Relaxed structures: Cu3SbTe4

One point defect at a time was put into Cu3SbTe4: Cu vacancy (site 1 of 2); Cu-on-Sb antisite. The perfect cell has 40 atoms. Its lattice was held, and the atoms relaxed.

A neutral Cu vacancy (site 1 of 2) in Cu3SbTe4 (I-42m), 40-atom cell, relaxed in r2SCAN:
{"group": "I-4", "cell": {"a": 13.588, "c": 12.086}, "sites": [["Cu", "2c", 0, 0.5, 0.25], ["Cu", "2d", 0, 0.5, 0.75], ["Cu", "8g", 0.0978, 0.8001, 0.7529], ["Cu", "8g", 0.1006, 0.2993, 0.4997], ["Cu", "8g", 0.1014, 0.8018, 0.2486], ["Sb", "2b", 0, 0, 0.5], ["Sb", "8g", 0.0991, 0.2995, 0.9966], ["Te", "8g", 0.0371, 0.6551, 0.6364], ["Te", "8g", 0.0462, 0.1377, 0.8686], ["Te", "8g", 0.054, 0.161, 0.3633], ["Te", "8g", 0.0614, 0.6467, 0.1354], ["Te", "8g", 0.2396, 0.2531, 0.6351]]}

A neutral Cu vacancy (site 1 of 2) in Cu3SbTe4 (I-42m), 40-atom cell, relaxed in PBEsol:
{"group": "I-4", "cell": {"a": 13.476, "c": 11.963}, "sites": [["Cu", "2c", 0, 0.5, 0.25], ["Cu", "2d", 0, 0.5, 0.75], ["Cu", "8g", 0.097, 0.8013, 0.7535], ["Cu", "8g", 0.1007, 0.2999, 0.5002], ["Cu", "8g", 0.1007, 0.8029, 0.2472], ["Sb", "2b", 0, 0, 0.5], ["Sb", "8g", 0.0997, 0.297, 0.9957], ["Te", "8g", 0.0357, 0.6559, 0.6381], ["Te", "8g", 0.0434, 0.1293, 0.8701], ["Te", "8g", 0.0547, 0.1633, 0.3625], ["Te", "8g", 0.0621, 0.6465, 0.1359], ["Te", "8g", 0.2372, 0.2538, 0.6378]]}

A neutral Cu-on-Sb antisite in Cu3SbTe4 (I-42m), 40-atom cell, relaxed in r2SCAN:
{"group": "I-4", "cell": {"a": 13.588, "c": 12.086}, "sites": [["Cu", "2a", 0, 0, 0], ["Cu", "2b", 0, 0, 0.5], ["Cu", "2c", 0, 0.5, 0.25], ["Cu", "2d", 0, 0.5, 0.75], ["Cu", "8g", 0.0951, 0.3007, 0.0043], ["Cu", "8g", 0.099, 0.7948, 0.2476], ["Cu", "8g", 0.1032, 0.3039, 0.4957], ["Sb", "8g", 0.0982, 0.7987, 0.7509], ["Te", "8g", 0.0395, 0.1549, 0.3841], ["Te", "8g", 0.0452, 0.6375, 0.6111], ["Te", "8g", 0.049, 0.6473, 0.127], ["Te", "8g", 0.0652, 0.1461, 0.8864], ["Te", "8g", 0.2383, 0.753, 0.386]]}

A neutral Cu-on-Sb antisite in Cu3SbTe4 (I-42m), 40-atom cell, relaxed in PBEsol:
{"group": "I-4", "cell": {"a": 13.476, "c": 11.963}, "sites": [["Cu", "2a", 0, 0, 0], ["Cu", "2b", 0, 0, 0.5], ["Cu", "2c", 0, 0.5, 0.25], ["Cu", "2d", 0, 0.5, 0.75], ["Cu", "8g", 0.095, 0.8009, 0.2541], ["Cu", "8g", 0.0993, 0.2949, 0.4974], ["Cu", "8g", 0.1033, 0.8034, 0.7456], ["Sb", "8g", 0.0981, 0.2988, 0.0009], ["Te", "8g", 0.0375, 0.6555, 0.6351], ["Te", "8g", 0.0443, 0.136, 0.8597], ["Te", "8g", 0.0491, 0.147, 0.3772], ["Te", "8g", 0.0667, 0.6458, 0.1377], ["Te", "8g", 0.2367, 0.2534, 0.6375]]}
